Relaxed structures: Li2CuW2O8

The amount of N in Li2CuW2O8 was varied, by putting it in place of one O atom (next to 1 Li and 1 W) in cells of 26 and 13 atoms. In each cell the atoms and the lattice relaxed.

N substituting for O (next to 1 Li and 1 W) in Li2CuW2O8 (P-1), 6.25% N, spin-polarized, relaxed in PBE (VASP):
26
Lattice="-3.0719 5.0516 -0.0456 -1.5019 -3.3747 5.6104 5.7272 1.5949 5.7536" pbc="T T T"
Cu -1.535 2.514 -0.012
O -2.21 4.082 0.96
W 1.562 0.372 1.998
O 0.003 1.728 2.063
O -2.665 2.013 3.262
O 2.537 1.902 3.356
O 0.628 -0.046 3.621
W -1.044 1.241 3.639
Li -0.44 -1.635 4.415
Li 1.629 3.327 4.475
O -0.346 2.64 4.638
O -1.467 0.112 5.094
O 0.603 5.074 5.131
Cu -0.95 4.147 5.634
O 0.551 -1.818 6.188
O 2.616 3.19 6.238
O 1.435 0.615 6.61
Li -0.476 -0.058 6.827
Li 1.602 4.883 6.888
W 2.188 1.95 7.628
O 0.52 3.367 7.723
O -1.366 1.355 7.965
N 3.811 1.345 8.103
O 1.15 1.554 9.257
W -0.372 2.907 9.33
O 3.383 -0.814 10.403

N substituting for O (next to 1 Li and 1 W) in Li2CuW2O8 (P-1), 12.5% N, relaxed in PBE (VASP):
13
Lattice="5.1771 -0.0669 0.1276 2.0634 4.9764 0.0439 0.6079 1.6052 5.6415" pbc="T T T"
Cu 3.631 2.436 0.097
O 2.07 1.55 0.591
O 2.945 3.954 1.005
Li 6.218 3.179 1.317
W 3.708 5.277 2.043
O 5.151 1.672 2.184
N 5.33 4.654 2.486
O 2.528 1.915 3.381
W 4.175 1.165 3.726
O 2.676 4.908 3.651
Li 1.642 3.317 4.452
O 4.847 2.548 4.779
O 5.789 4.968 5.251
